Relaxed structures: Cu3Ag3Sn2

In Cu3Ag3Sn2, a fraction x of the Cu atoms was replaced by Pd. Every composition used one cell of 16 atoms with 6 of these sites, and the atoms and the lattice relaxed.

Cu3Ag3Sn2 (Pmm2), relaxed in r2SCAN:
{"group": "Pmm2", "cell": {"a": 4.509, "b": 5.876, "c": 5.003}, "sites": [["Ag", "1d", 0.5, 0.5, 0.1853], ["Ag", "2h", 0.5, 0.2423, 0.6596], ["Cu", "1a", 0, 0, 0.8351], ["Cu", "2g", 0, 0.2262, 0.3379], ["Sn", "1b", 0, 0.5, 0.8227], ["Sn", "1c", 0.5, 0, 0.1619]]}

Cu2Ag3PdSn2 (Pm), relaxed in r2SCAN:
{"group": "Pm", "cell": {"a": 5.006, "b": 4.592, "c": 5.836, "beta": 90.33}, "sites": [["Ag", "1b", 0.3283, 0.5, 0.7557], ["Ag", "1b", 0.3384, 0.5, 0.2426], ["Ag", "1b", 0.8169, 0.5, 0.4919], ["Cu", "1a", 0.1768, 0, 0.0028], ["Cu", "1a", 0.6518, 0, 0.2378], ["Pd", "1a", 0.68, 0, 0.7661], ["Sn", "1a", 0.1755, 0, 0.5023], ["Sn", "1b", 0.8323, 0.5, 0.0009]]}

Cu2Ag3PdSn2 (Pm), relaxed in PBEsol:
{"group": "Pm", "cell": {"a": 4.978, "b": 4.557, "c": 5.758, "beta": 90.46}, "sites": [["Ag", "1b", 0.3292, 0.5, 0.7544], ["Ag", "1b", 0.3391, 0.5, 0.2431], ["Ag", "1b", 0.8174, 0.5, 0.4923], ["Cu", "1a", 0.1801, 0, 0.0014], ["Cu", "1a", 0.6515, 0, 0.2413], ["Pd", "1a", 0.6781, 0, 0.7652], ["Sn", "1a", 0.1704, 0, 0.5015], ["Sn", "1b", 0.8341, 0.5, 0.0007]]}

Cu3Ag6Pd3Sn4 (Cm), relaxed in PBEsol:
{"group": "Cm", "cell": {"a": 9.803, "b": 9.229, "c": 7.602, "beta": 130.09}, "sites": [["Ag", "4b", 0.0437, 0.2426, 0.7569], ["Ag", "4b", 0.1615, 0.2493, 0.5055], ["Ag", "4b", 0.2857, 0.249, 0.2452], ["Cu", "2a", 0.0865, 0.5, 0.9936], ["Cu", "2a", 0.0896, 0, 0.002], ["Cu", "2a", 0.2078, 0, 0.7507], ["Pd", "2a", 0.2168, 0.5, 0.7632], ["Pd", "2a", 0.4463, 0, 0.2128], ["Pd", "2a", 0.4676, 0.5, 0.2626], ["Sn", "2a", 0.328, 0.5, 0.4925], ["Sn", "2a", 0.3458, 0, 0.5032], ["Sn", "4b", 0.4148, 0.2553, 0.0022]]}

CuAg6Pd5Sn4 (Fmm2), relaxed in PBEsol:
{"group": "Fmm2", "cell": {"a": 9.281, "b": 11.676, "c": 9.82}, "sites": [["Ag", "8b", 0.25, 0.25, 0.409], ["Ag", "16e", 0.2494, 0.123, 0.6628], ["Cu", "4a", 0, 0, 0.5903], ["Pd", "4a", 0, 0, 0.0835], ["Pd", "8c", 0, 0.1215, 0.3506], ["Pd", "8c", 0, 0.1234, 0.8267], ["Sn", "8c", 0, 0.2454, 0.0903], ["Sn", "8d", 0.2461, 0, 0.9109]]}

Ag3Pd3Sn2 (Pmm2), relaxed in r2SCAN:
{"group": "Pmm2", "cell": {"a": 4.659, "b": 5.894, "c": 5.009}, "sites": [["Ag", "1d", 0.5, 0.5, 0.1757], ["Ag", "2h", 0.5, 0.2474, 0.668], ["Pd", "1a", 0, 0, 0.8377], ["Pd", "2g", 0, 0.2488, 0.3277], ["Sn", "1b", 0, 0.5, 0.8196], ["Sn", "1c", 0.5, 0, 0.1757]]}
